Relaxed structures: Y4ScAs5

In Y4ScAs5, one Sc atom in 4 was replaced by Ca, Ti or Hf. All runs used one cell of 40 atoms, in which the atoms and the lattice relaxed.

Y4ScAs5 (I4/m), relaxed in PBEsol:
{"group": "I4/m", "cell": {"a": 8.986, "c": 5.695}, "sites": [["As", "2b", 0, 0, 0.5], ["As", "8h", 0.0978, 0.7077, 0], ["Sc", "2a", 0, 0, 0], ["Y", "8h", 0.0975, 0.7, 0.5]]}

Y4ScAs5 (I4/m), relaxed in HSE06:
{"group": "I4/m", "cell": {"a": 9.086, "c": 5.761}, "sites": [["As", "2b", 0, 0, 0.5], ["As", "8h", 0.0975, 0.7077, 0], ["Sc", "2a", 0, 0, 0], ["Y", "8h", 0.0977, 0.7003, 0.5]]}

Ca substituting for Sc in Y4ScAs5 (I4/m), 1 in 4, relaxed in r2SCAN:
{"group": "I4/m", "cell": {"a": 12.927, "c": 11.582}, "sites": [["As", "4c", 0, 0.5, 0], ["As", "4e", 0, 0, 0.2599], ["As", "8h", 0.0989, 0.8046, 0.5], ["As", "8h", 0.1019, 0.7972, 0], ["As", "16i", 0.0966, 0.3049, 0.2496], ["Ca", "2a", 0, 0, 0], ["Sc", "2b", 0, 0, 0.5], ["Sc", "4d", 0, 0.5, 0.25], ["Y", "8h", 0.0984, 0.3003, 0.5], ["Y", "8h", 0.1005, 0.3008, 0], ["Y", "16i", 0.1012, 0.8012, 0.2497]]}

Ca substituting for Sc in Y4ScAs5 (I4/m), 1 in 4, relaxed in PBEsol:
{"group": "I4/m", "cell": {"a": 12.76, "c": 11.433}, "sites": [["As", "4c", 0, 0.5, 0], ["As", "4e", 0, 0, 0.2594], ["As", "8h", 0.0987, 0.8048, 0.5], ["As", "8h", 0.1015, 0.7974, 0], ["As", "16i", 0.0965, 0.3049, 0.2497], ["Ca", "2a", 0, 0, 0], ["Sc", "2b", 0, 0, 0.5], ["Sc", "4d", 0, 0.5, 0.25], ["Y", "8h", 0.0984, 0.3003, 0.5], ["Y", "8h", 0.101, 0.3009, 0], ["Y", "16i", 0.1016, 0.8012, 0.2498]]}

Ca substituting for Sc in Y4ScAs5 (I4/m), 1 in 4, relaxed in HSE06:
{"group": "I4/m", "cell": {"a": 12.905, "c": 11.563}, "sites": [["As", "4c", 0, 0.5, 0], ["As", "4e", 0, 0, 0.2603], ["As", "8h", 0.0989, 0.8046, 0.5], ["As", "8h", 0.102, 0.7971, 0], ["As", "16i", 0.0965, 0.305, 0.2496], ["Ca", "2a", 0, 0, 0], ["Sc", "2b", 0, 0, 0.5], ["Sc", "4d", 0, 0.5, 0.25], ["Y", "8h", 0.0984, 0.3003, 0.5], ["Y", "8h", 0.1006, 0.3008, 0], ["Y", "16i", 0.1013, 0.8012, 0.2497]]}

Ti substituting for Sc in Y4ScAs5 (I4/m), 1 in 4, relaxed in r2SCAN:
{"group": "I4/m", "cell": {"a": 12.828, "c": 11.514}, "sites": [["As", "4c", 0, 0.5, 0], ["As", "4e", 0, 0, 0.2422], ["As", "8h", 0.0945, 0.8104, 0], ["As", "8h", 0.0966, 0.8053, 0.5], ["As", "16i", 0.0979, 0.3049, 0.2501], ["Sc", "2b", 0, 0, 0.5], ["Sc", "4d", 0, 0.5, 0.25], ["Ti", "2a", 0, 0, 0], ["Y", "8h", 0.1013, 0.3014, 0], ["Y", "8h", 0.1023, 0.3016, 0.5], ["Y", "16i", 0.1007, 0.8013, 0.2499]]}

Ti substituting for Sc in Y4ScAs5 (I4/m), 1 in 4, relaxed in PBEsol:
{"group": "I4/m", "cell": {"a": 12.666, "c": 11.366}, "sites": [["As", "4c", 0, 0.5, 0], ["As", "4e", 0, 0, 0.2426], ["As", "8h", 0.0942, 0.8103, 0], ["As", "8h", 0.0962, 0.805, 0.5], ["As", "16i", 0.0976, 0.3048, 0.25], ["Sc", "2b", 0, 0, 0.5], ["Sc", "4d", 0, 0.5, 0.25], ["Ti", "2a", 0, 0, 0], ["Y", "8h", 0.1016, 0.3014, 0], ["Y", "8h", 0.1032, 0.3018, 0.5], ["Y", "16i", 0.101, 0.8013, 0.25]]}

Ti substituting for Sc in Y4ScAs5 (I4/m), 1 in 4, relaxed in HSE06:
{"group": "I4/m", "cell": {"a": 12.798, "c": 11.491}, "sites": [["As", "4c", 0, 0.5, 0], ["As", "4e", 0, 0, 0.2406], ["As", "8h", 0.0939, 0.8112, 0], ["As", "8h", 0.0964, 0.8055, 0.5], ["As", "16i", 0.0978, 0.305, 0.2501], ["Sc", "2b", 0, 0, 0.5], ["Sc", "4d", 0, 0.5, 0.25], ["Ti", "2a", 0, 0, 0], ["Y", "8h", 0.1015, 0.3015, 0], ["Y", "8h", 0.1025, 0.3017, 0.5], ["Y", "16i", 0.1008, 0.8013, 0.2499]]}

Hf substituting for Sc in Y4ScAs5 (I4/m), 1 in 4, relaxed in r2SCAN:
{"group": "I4/m", "cell": {"a": 12.851, "c": 11.524}, "sites": [["As", "4c", 0, 0.5, 0], ["As", "4e", 0, 0, 0.2449], ["As", "8h", 0.0961, 0.8073, 0], ["As", "8h", 0.0971, 0.8055, 0.5], ["As", "16i", 0.0977, 0.3048, 0.25], ["Hf", "2a", 0, 0, 0], ["Sc", "2b", 0, 0, 0.5], ["Sc", "4d", 0, 0.5, 0.25], ["Y", "8h", 0.1011, 0.3012, 0.5], ["Y", "8h", 0.1013, 0.302, 0], ["Y", "16i", 0.101, 0.8007, 0.2504]]}

Hf substituting for Sc in Y4ScAs5 (I4/m), 1 in 4, relaxed in PBEsol:
{"group": "I4/m", "cell": {"a": 12.691, "c": 11.378}, "sites": [["As", "4c", 0, 0.5, 0], ["As", "4e", 0, 0, 0.2459], ["As", "8h", 0.0961, 0.8066, 0], ["As", "8h", 0.0969, 0.8054, 0.5], ["As", "16i", 0.0974, 0.3048, 0.25], ["Hf", "2a", 0, 0, 0], ["Sc", "2b", 0, 0, 0.5], ["Sc", "4d", 0, 0.5, 0.25], ["Y", "8h", 0.1016, 0.3013, 0.5], ["Y", "8h", 0.1016, 0.3019, 0], ["Y", "16i", 0.1014, 0.8009, 0.2503]]}

Hf substituting for Sc in Y4ScAs5 (I4/m), 1 in 4, relaxed in HSE06:
{"group": "I4/m", "cell": {"a": 12.827, "c": 11.503}, "sites": [["As", "4c", 0, 0.5, 0], ["As", "4e", 0, 0, 0.2452], ["As", "8h", 0.0961, 0.8071, 0], ["As", "8h", 0.097, 0.8056, 0.5], ["As", "16i", 0.0976, 0.3049, 0.25], ["Hf", "2a", 0, 0, 0], ["Sc", "2b", 0, 0, 0.5], ["Sc", "4d", 0, 0.5, 0.25], ["Y", "8h", 0.1012, 0.3013, 0.5], ["Y", "8h", 0.1015, 0.302, 0], ["Y", "16i", 0.1012, 0.8008, 0.2504]]}
